Crystal record: ScGaO3 (R32)

This crystal was derived from InGaO3 (R32; itself made from In2O3 by substitution) by replacing In by Sc.

Method
The geometry is from PBEsol (VASP, 520 eV cutoff) under symmetry constraints. Single-point runs followed with r2SCAN (VASP). Values from the machine-learned potential MACE-MPA-0 follow a separate relaxation.

Computing times, on virtual CPUs of a shared server
Method | k-points | One run
PBEsol (VASP) | 6×6×6 | 2.3 min on 1 CPU
r2SCAN (VASP) | 6×6×6 | 7.9 min on 1 CPU
MACE-MPA-0 | n/a | under 1 s on 1 CPU
One run is the wall time to compute the 10-atom cell from scratch, at fixed geometry with those k-points, plus any analysis of its bands, orbitals and charges, which differs between methods.

Properties
Property | PBEsol | MACE-MPA-0 | r2SCAN
Band gap (eV) | 3.84 | n/a | 4.58
Formation energy (eV/atom) | −2.750 | −2.794 | n/a
Volume per atom (Å³) | 10.68 | 10.99 | n/a
Mean static permittivity | 18.6 | n/a | n/a
Bulk modulus (GPa) | 200 | 177 | n/a
Harmonic-mean electron mass (m_e) | 0.440 | n/a | 0.479
Mean electronic permittivity | 4.65 | n/a | n/a
Shear modulus (GPa) | 83 | 76 | n/a
Debye temperature from elasticity (K) | 614 | 591 | n/a
Highest TO phonon at Γ (cm⁻¹) | 645 | 628 | n/a

In PBEsol the gap is indirect; the valence edge is mainly O p.

Stability
At 0 K, PBEsol finds no imaginary vibration at the zone centre.

Structure
The crystal is trigonal (R32). Its primitive cell in fractional coordinates:
a, b, c = 5.515, 5.515, 5.515 Å; α, β, γ = 55.71°, 55.71°, 55.71°
O 0.8152 0.5 0.1848
O 0.5 0.1848 0.8152
O 0.1848 0.8152 0.5
O 0.7105 0 0.2895
O 0.2895 0.7105 0
O 0 0.2895 0.7105
Ga 0.1049 0.1049 0.1049
Ga 0.8951 0.8951 0.8951
Sc 0.3937 0.3937 0.3937
Sc 0.6063 0.6063 0.6063

Sc has 6 O at 2.02 to 2.20 Å; Ga has 6 O at 1.96 to 2.09 Å.